Relaxed structures: Ge4STeSe2

In Ge4STeSe2, one Ge atom in 16 (site 2 of 4) was replaced by Al, Sb or Bi. All runs used one cell of 32 atoms, in which the atoms and the lattice relaxed.

Ge4STeSe2 (Pm), relaxed in rVV10:
{"group": "Pm", "cell": {"a": 4.6, "b": 3.965, "c": 11.259, "beta": 90.83}, "sites": [["Ge", "1a", 0.0818, 0, 0.857], ["Ge", "1a", 0.3827, 0, 0.3826], ["Ge", "1b", 0.6616, 0.5, 0.6119], ["Ge", "1b", 0.8681, 0.5, 0.1326], ["S", "1a", 0.0009, 0, 0.6418], ["Se", "1a", 0.4932, 0, 0.1559], ["Se", "1b", 0.0066, 0.5, 0.361], ["Te", "1b", 0.5051, 0.5, 0.8572]]}

Al substituting for Ge (site 2 of 4) in Ge4STeSe2 (Pm), 1 in 16, spin-polarized, relaxed in rVV10:
32
Lattice="9.025 0 0.0569 4.5125 -7.9027 0.0284 4.4475 0 -11.383" pbc="T T T"
Ge 9.545 -5.93 -9.783
Ge 14.107 -5.929 -9.806
Ge 5.033 -1.972 -9.811
Ge 9.594 -1.973 -9.835
Se 11.309 -3.959 -9.576
Se 6.797 -3.944 -9.604
Se 6.785 0 -9.609
Se 11.327 0 -9.54
Se 9.009 -1.986 -7.251
Se 9.016 -5.931 -7.196
Se 13.522 -5.917 -7.223
Se 4.503 -1.972 -7.225
Ge 11.783 -3.954 -7.011
Ge 7.27 -3.949 -7.04
Ge 2.765 0 -7.036
Ge 7.269 0 -7.041
Ge 6.006 -5.854 -4.413
Ge 10.518 -2.049 -4.385
Ge 10.551 -5.964 -4.272
Ge 6.038 -1.938 -4.3
S 8.986 0 -4.241
S 8.943 -4.048 -4
S 4.431 -3.855 -4.028
S 4.435 0 -3.954
Al 8.747 0 -1.95
Te 6.471 -5.987 -1.563
Ge 8.614 -4.058 -1.568
Ge 4.102 -3.845 -1.597
Te 1.958 -1.916 -1.591
Te 11.363 -5.975 -1.494
Te 6.85 -1.928 -1.522
Ge 4.013 0 -1.527

Sb substituting for Ge (site 2 of 4) in Ge4STeSe2 (Pm), 1 in 16, relaxed in rVV10:
32
Lattice="9.22 0 0.1052 4.61 -7.9169 0.0526 4.4807 0 -11.2722" pbc="T T T"
Ge 9.771 -5.938 -9.69
Ge 5.161 -1.979 -9.742
Ge 9.745 -1.981 -9.689
Ge 14.355 -5.936 -9.636
Se 6.884 -3.962 -9.463
Se 6.885 0 -9.468
Se 11.494 -3.955 -9.41
Se 11.477 0 -9.413
Se 4.526 -1.98 -7.169
Se 9.136 -5.937 -7.116
Se 13.744 -5.943 -7.062
Se 9.134 -1.974 -7.114
Ge 7.402 -3.956 -6.905
Ge 12.012 -3.961 -6.853
Ge 2.784 0 -6.947
Ge 7.396 0 -6.903
Ge 6.123 -5.931 -4.355
Ge 6.073 -1.969 -4.384
Ge 10.683 -5.948 -4.332
Ge 10.733 -1.986 -4.303
S 4.532 -3.971 -4.046
S 9.142 -3.946 -3.993
S 4.525 0 -4.018
S 9.171 0 -3.929
Te 6.839 -5.923 -1.562
Ge 4.219 -3.989 -1.625
Ge 8.829 -3.928 -1.573
Te 2.229 -1.994 -1.615
Ge 4.22 0 -1.577
Te 11.333 -5.877 -1.485
Te 6.723 -2.04 -1.537
Sb 8.811 0 -1.339

Bi substituting for Ge (site 2 of 4) in Ge4STeSe2 (Pm), 1 in 16, relaxed in rVV10:
32
Lattice="9.262 0 0.1309 4.631 -7.9283 0.0655 4.47 0 -11.2547" pbc="T T T"
Ge 5.204 -1.977 -9.711
Ge 9.778 -1.995 -9.662
Ge 9.835 -5.951 -9.645
Ge 14.409 -5.934 -9.596
Se 6.913 -3.969 -9.442
Se 11.544 -3.96 -9.376
Se 6.926 0 -9.425
Se 11.503 0 -9.377
Se 4.538 -1.983 -7.15
Se 9.169 -5.945 -7.085
Se 9.169 -1.983 -7.086
Se 13.8 -5.945 -7.02
Ge 7.434 -3.962 -6.878
Ge 2.805 0 -6.93
Ge 7.448 0 -6.854
Ge 12.065 -3.966 -6.812
Ge 6.112 -5.972 -4.362
Ge 6.075 -1.988 -4.364
Ge 10.706 -5.94 -4.298
Ge 10.743 -1.957 -4.296
S 4.53 -3.999 -4.041
S 9.161 -3.929 -3.976
S 4.534 0 -4.033
S 9.199 0 -3.913
Te 6.868 -5.937 -1.57
Ge 4.198 -4.017 -1.622
Ge 8.829 -3.911 -1.556
Te 2.237 -1.991 -1.635
Ge 4.221 0 -1.599
Te 11.308 -5.857 -1.457
Te 6.677 -2.072 -1.522
Bi 8.825 0 -1.162
